Relaxed structures: ZrSeHI

In ZrSeHI, a fraction x of the Zr atoms was replaced by Ti. Every composition used one cell of 12 atoms with 3 of these sites, and the atoms and the lattice relaxed.

ZrSeHI (Cm), relaxed in HSE06+D3 (VASP):
{"group": "Cm", "cell": {"a": 6.346, "b": 3.664, "c": 7.426, "beta": 106.6}, "sites": [["H", "2a", 0.3392, 0, 0.0176], ["I", "2a", 0.2653, 0.5, 0.2951], ["Se", "2a", 0.0877, 0.5, 0.7639], ["Zr", "2a", 0.4997, 0.5, 0.9991]]}

ZrSeHI (started in Cm), relaxed in rVV10 (our DFT code):
{"group": "R3m", "cell": {"a": 3.728, "c": 21.27}, "sites": [["H", "3a", 0, 0, 0.3389], ["I", "3a", 0, 0, 0.7677], ["Se", "3a", 0, 0, 0.5857], ["Zr", "3a", 0, 0, 0.9996]]}

ZrSeHI (started in Cm), relaxed in r2SCAN+D3(BJ) (our DFT code):
{"group": "R3m", "cell": {"a": 3.685, "c": 21.186}, "sites": [["H", "3a", 0, 0, 0.339], ["I", "3a", 0, 0, 0.7664], ["Se", "3a", 0, 0, 0.587], ["Zr", "3a", 0, 0, 0.9996]]}

ZrSeHI (Cm), relaxed in LDA (SIESTA):
{"group": "Cm", "cell": {"a": 6.302, "b": 3.638, "c": 7.158, "beta": 107.09}, "sites": [["H", "2a", 0.1614, 0.5, 0.9842], ["I", "2a", 0.2312, 0, 0.6937], ["Se", "2a", 0.4158, 0, 0.247], ["Zr", "2a", 0.4998, 0.5, 0.9993]]}

Zr2TiSe3H3I3 (Cm), relaxed in rVV10 (our DFT code):
{"group": "Cm", "cell": {"a": 6.362, "b": 11.019, "c": 7.375, "beta": 106.67}, "sites": [["H", "2a", 0.3271, 0, 0.0155], ["H", "4b", 0.3442, 0.3389, 0.0157], ["I", "2a", 0.2709, 0.5, 0.3], ["I", "4b", 0.2648, 0.1645, 0.3014], ["Se", "2a", 0.0976, 0.5, 0.7596], ["Se", "4b", 0.0813, 0.1614, 0.7598], ["Ti", "2a", 0.4999, 0.5, 0.9999], ["Zr", "4b", 0.4997, 0.1667, 0.9992]]}

Zr2TiSe3H3I3 (Cm), relaxed in r2SCAN+D3(BJ) (our DFT code):
{"group": "Cm", "cell": {"a": 6.283, "b": 10.883, "c": 7.333, "beta": 106.56}, "sites": [["H", "2a", 0.3276, 0, 0.0157], ["H", "4b", 0.3441, 0.3387, 0.0158], ["I", "2a", 0.27, 0.5, 0.2965], ["I", "4b", 0.2635, 0.1644, 0.2977], ["Se", "2a", 0.0992, 0.5, 0.7631], ["Se", "4b", 0.0823, 0.1611, 0.7633], ["Ti", "2a", 0.4997, 0.5, 0.9993], ["Zr", "4b", 0.4998, 0.1667, 0.9994]]}

Zr2TiSe3H3I3 (Cm), relaxed in LDA (SIESTA):
{"group": "Cm", "cell": {"a": 6.206, "b": 10.749, "c": 7.119, "beta": 106.82}, "sites": [["H", "2a", 0.1749, 0.5, 0.9855], ["H", "4b", 0.1552, 0.1602, 0.9852], ["I", "2a", 0.2278, 0, 0.697], ["I", "4b", 0.2346, 0.3357, 0.6955], ["Se", "2a", 0.4034, 0, 0.2447], ["Se", "4b", 0.42, 0.3386, 0.2445], ["Ti", "2a", 0.4987, 0.5, 0.996], ["Zr", "4b", 0.4999, 0.1667, 0.9997]]}

ZrTi2Se3H3I3 (Cm), relaxed in rVV10 (our DFT code):
{"group": "Cm", "cell": {"a": 6.264, "b": 10.85, "c": 7.334, "beta": 106.5}, "sites": [["H", "2a", 0.0155, 0, 0.0148], ["H", "4b", 0.4995, 0.1718, 0.0145], ["I", "2a", 0.4283, 0, 0.2993], ["I", "4b", 0.4348, 0.331, 0.2979], ["Se", "2a", 0.2422, 0, 0.7626], ["Se", "4b", 0.2604, 0.3275, 0.7625], ["Ti", "4b", 0.1669, 0.1667, 0.0008], ["Zr", "2a", 0.1663, 0.5, 0.9992]]}

ZrTi2Se3H3I3 (Cm), relaxed in r2SCAN+D3(BJ) (our DFT code):
{"group": "Cm", "cell": {"a": 6.18, "b": 10.706, "c": 7.282, "beta": 106.39}, "sites": [["H", "2a", 0.0154, 0, 0.0149], ["H", "4b", 0.4996, 0.1717, 0.0147], ["I", "2a", 0.427, 0, 0.2959], ["I", "4b", 0.4338, 0.3309, 0.2946], ["Se", "2a", 0.2428, 0, 0.7658], ["Se", "4b", 0.2617, 0.3272, 0.7657], ["Ti", "4b", 0.1669, 0.1667, 0.0006], ["Zr", "2a", 0.1664, 0.5, 0.9995]]}

TiSeHI (Cm), relaxed in HSE06+D3 (VASP):
{"group": "Cm", "cell": {"a": 6.024, "b": 3.477, "c": 7.278, "beta": 106.05}, "sites": [["H", "2a", 0.162, 0.5, 0.9859], ["I", "2a", 0.2372, 0, 0.7121], ["Se", "2a", 0.4095, 0, 0.2281], ["Ti", "2a", 0.4994, 0.5, 0.9982]]}

TiSeHI (Cm), relaxed in rVV10 (our DFT code):
{"group": "Cm", "cell": {"a": 6.162, "b": 3.558, "c": 7.286, "beta": 106.36}, "sites": [["H", "2a", 0.1622, 0.5, 0.9867], ["I", "2a", 0.2349, 0, 0.7045], ["Se", "2a", 0.4114, 0, 0.2345], ["Ti", "2a", 0.4995, 0.5, 0.9987]]}

TiSeHI (started in Cm), relaxed in r2SCAN+D3(BJ) (our DFT code):
{"group": "R3m", "cell": {"a": 3.506, "c": 20.801}, "sites": [["H", "3a", 0, 0, 0.3378], ["I", "3a", 0, 0, 0.7642], ["Se", "3a", 0, 0, 0.5894], ["Ti", "3a", 0, 0, 0.0004]]}

TiSeHI (started in Cm), relaxed in LDA (SIESTA):
{"group": "R3m", "cell": {"a": 3.468, "c": 20.223}, "sites": [["H", "3a", 0, 0, 0.6626], ["I", "3a", 0, 0, 0.2337], ["Se", "3a", 0, 0, 0.413], ["Ti", "3a", 0, 0, 0.9988]]}
